Tetragonal CaRh2Ge2 from first principles

The starting structure is a calculated one from the Alexandria database (agm002203666).

How was it computed?
Our DFT code relaxed the cell in r2SCAN, with our DFT code's soft PAW datasets, plane waves to 500 eV, Gaussian smearing of 0.1 eV. That geometry also served for the hybrid HSE06 (our DFT code). A copy was also relaxed with PBEsol (our DFT code) and the machine-learned potential PET-OMat-S.

Computing times, on virtual CPUs of a shared AMD EPYC server
Method | k-points | One run
r2SCAN (our DFT code) | 8×8×3 | 56 s on 1 CPU
r2SCAN (VASP) | 8×8×3 | not given
PBEsol (our DFT code) | 8×8×3 | 30 s on 1 CPU
r2SCAN+SOC (our DFT code) | 8×8×3 | 57 s on 2 CPUs
HSE06 (our DFT code) | 8×8×3 | 49 s on 6 CPUs
PET-OMat-S | n/a | under 1 s on 1 CPU
One run is the wall time to compute the 10-atom cell from scratch, at fixed geometry with those k-points, plus any analysis of its bands, orbitals and charges, which differs between methods.

HSE06 tends to make a metal's bands too wide and its moments too large, so a GGA is often nearer to measurement. The density of states is a broadened average over interpolated bands, and can be 20% or more from the value at the Fermi level itself.

Where are the atoms?
The crystal is tetragonal, P4/nmm (No. 129, origin choice 1), with a = 4.220 Å, c = 10.005 Å. Its sites are Ca 2c (1/2, 0, 0.2516); Ge 2b (0, 0, 1/2), 2c (0, 1/2, 0.1264); Rh 2a (0, 0, 0), 2c (0, 1/2, 0.3710).

What does the calculation predict?
Property | r2SCAN | HSE06 | PBEsol | PET-OMat-S
Formation energy (eV/atom) | −0.790 | n/a | −0.761 | −0.734
Volume per atom (Å³) | 17.82 | n/a | 17.54 | 18.29
Bulk modulus (GPa) | n/a | n/a | 130 | 113
Density of states at E_F (states/eV per atom) | 0.42 | 0.35 | 0.45 | n/a
Shear modulus (GPa) | n/a | n/a | 36 | 35
Debye temperature from elasticity (K) | n/a | n/a | 286 | 284
Highest phonon at Γ (cm⁻¹) | n/a | n/a | 268 | 252

It has no band gap in r2SCAN, and the states at the Fermi level are mainly Ge p and Rh d. It has none in HSE06 either.

What is known of its stability?
At 0 K, PBEsol finds no imaginary vibration at the zone centre.